Ni2NF (P-4m2)

The starting structure is that of CuO (C2/c), with O replaced by equal parts of N and F and Cu replaced by Ni in one ordered arrangement.

Method
PBEsol: plane-wave DFT (GPAW), gave the structure
PET-OMAD-S: machine-learned potential, relaxed for itself

Computing times, on virtual CPUs of a shared server
Method | k-points | One run
PBEsol (GPAW) | 14×14×7 | 6 min on 2 CPUs
revTPSS (VASP) | 14×14×7 | not given
PET-OMAD-S | n/a | under 1 s on 1 CPU
One run is the wall time to compute the 4-atom cell from scratch, at fixed geometry with those k-points, plus any analysis of its bands, orbitals and charges, which differs between methods.

The density of states is a broadened average over interpolated bands, and can be 20% or more from the value at the Fermi level itself. The orbitals' densities at the program's own Fermi level add up to more than the PBEsol density of states. Two such values in three are over 10% too low, and some by half. The properties listed below are for a state with no moment on Ni. The Fermi velocity is from interpolated bands, which at times puts it 10 to 20% too low.

Structure
The crystal is tetragonal (P-4m2). Its primitive cell in fractional coordinates:
a, b, c = 2.682, 2.682, 5.565 Å; α, β, γ = 90°, 90°, 90°
N 0.5 0.5 0.5
F 0.5 0.5 0
Ni 0.5 0 0.284
Ni 0 0.5 0.716

Stability
At 0 K, PET-OMAD-S finds no imaginary vibration in a supercell of 64 atoms.

Properties
Property | PBEsol | PET-OMAD-S
Formation energy (eV/atom) | −0.422 | n/a
Volume per atom (Å³) | 10.01 | 9.95
Bulk modulus (GPa) | n/a | 140
Density of states at E_F (states/eV per atom) | 0.34 | n/a
Mean Fermi velocity (10⁵ m/s) | 1.7 | n/a

It has no band gap in PBEsol, and the states at the Fermi level are mainly Ni d. Local-orbital LDA in the program CP2K disagrees on the formation energy, giving −0.628 eV/atom.